Relaxed structures: BaScB2O6

In BaScB2O6, every B atom was replaced by Al, Ga or In. Each began in the structure of BaScB2O6, and the atoms and the lattice relaxed within its symmetry.

BaScB2O6 (R-3), relaxed in OFR2 (VASP):
{"group": "R-3", "cell": {"a": 5.176, "c": 16.668}, "sites": [["B", "6c", 0, 0, 0.241], ["Ba", "3a", 0, 0, 0], ["O", "18f", 0.0294, 0.4841, 0.9098], ["Sc", "3b", 0, 0, 0.5]]}

BaScAl2O6 (R-3), unstable to distortion according to a learned potential, relaxed in PBEsol (VASP):
{"group": "R-3", "cell": {"a": 5.117, "c": 18.556}, "sites": [["Al", "6c", 0, 0, 0.1734], ["Ba", "3a", 0, 0, 0], ["O", "18f", 0.0067, 0.3614, 0.554], ["Sc", "3b", 0, 0, 0.5]]}

BaScAl2O6 (R-3), unstable to distortion according to a learned potential, relaxed in OFR2 (VASP):
{"group": "R-3", "cell": {"a": 5.115, "c": 18.581}, "sites": [["Al", "6c", 0, 0, 0.1735], ["Ba", "3a", 0, 0, 0], ["O", "18f", 0.0062, 0.3613, 0.5539], ["Sc", "3b", 0, 0, 0.5]]}

BaScGa2O6 (R-3), relaxed in PBEsol (VASP):
{"group": "R-3", "cell": {"a": 5.247, "c": 18.605}, "sites": [["Ba", "3a", 0, 0, 0], ["Ga", "6c", 0, 0, 0.176], ["O", "18f", 0.0086, 0.6559, 0.5562], ["Sc", "3b", 0, 0, 0.5]]}

BaScGa2O6 (R-3), relaxed in OFR2 (VASP):
{"group": "R-3", "cell": {"a": 5.24, "c": 18.649}, "sites": [["Ba", "3a", 0, 0, 0], ["Ga", "6c", 0, 0, 0.1758], ["O", "18f", 0.0079, 0.3528, 0.5562], ["Sc", "3b", 0, 0, 0.5]]}

BaScIn2O6 (R-3), unstable to distortion according to a learned potential, relaxed in PBEsol (VASP):
{"group": "R-3", "cell": {"a": 5.88, "c": 15.282}, "sites": [["Ba", "3a", 0, 0, 0], ["In", "6c", 0, 0, 0.3039], ["O", "18f", 0.0366, 0.6214, 0.0785], ["Sc", "3b", 0, 0, 0.5]]}

BaScIn2O6 (R-3), unstable to distortion according to a learned potential, relaxed in OFR2 (VASP):
{"group": "R-3", "cell": {"a": 5.888, "c": 15.256}, "sites": [["Ba", "3a", 0, 0, 0], ["In", "6c", 0, 0, 0.3035], ["O", "18f", 0.0366, 0.4155, 0.0786], ["Sc", "3b", 0, 0, 0.5]]}
